Hexagonal CaInAl from first principles

CaInAl was built from CaMgAl (P-62m) by replacing Mg by In.

Method
The geometry is from r2SCAN (our DFT code, 500 eV cutoff) under symmetry constraints. Values from PBEsol (our DFT code) follow a separate relaxation.

Computing times, on virtual CPUs of a shared Intel Xeon server
Method | k-points | One run
r2SCAN (our DFT code) | 4×4×7 | 54 s on 1 CPU
PBEsol (our DFT code) | 4×4×7 | 23 s on 1 CPU
TM (VASP) | 4×4×7 | not given
rSCAN (GPAW) | 4×4×7 | not given
HSE06 (our DFT code) | 4×4×7 | 90 s on 4 CPUs
HSEsol (our DFT code) | 4×4×7 | 86 s on 4 CPUs
One run is the wall time to compute the 9-atom cell from scratch, at fixed geometry with those k-points, plus any analysis of its bands, orbitals and charges, which differs between methods.

The resistivity is only the part that phonons cause in a perfect, ordered crystal, by the Boltzmann equation with harmonic phonons and no thermal expansion. In tests, half of 74 compounds measured 1.1 to 2 times r2SCAN's value, or 1.2 to 2.1 times PBEsol's, in part from their defects. A quarter measured more, carbides often several times as much, and a few about a third less than was computed. The mean over directions is the inverse of the mean conductivity, and is near a polycrystal's value.

Structure
The crystal is hexagonal (P-62m). Its primitive cell in JSON:
{"lattice_angstrom": [[7.6862, 0.0, 0.0], [-3.8431, 6.6564, 0.0], [0.0, 0.0, 4.3784]], "species": ["In", "In", "In", "Al", "Al", "Al", "Ca", "Ca", "Ca"], "fractional": [[0.7414, 0.0, 0.5], [0.2586, 0.2586, 0.5], [0.0, 0.7414, 0.5], [0.0, 0.0, 0.0], [0.3333, 0.6667, 0.5], [0.6667, 0.3333, 0.5], [0.4072, 0.0, 0.0], [0.5928, 0.5928, 0.0], [0.0, 0.4072, 0.0]]}

Stability
At 0 K, r2SCAN finds no imaginary vibration in a supercell of 108 atoms.

Properties
Property | Method and value
Formation energy (eV/atom) | r2SCAN gives −0.359, PBEsol gives −0.314
Volume per atom (Å³) | r2SCAN gives 24.89, PBEsol gives 24.19
Resistivity from phonons at 300 K (mean over directions), in μΩ cm | r2SCAN gives 38.4, PBEsol gives 35.0
Bulk modulus (GPa) | PBEsol gives 47

It has no band gap in r2SCAN. It has none in HSE06 or HSEsol either.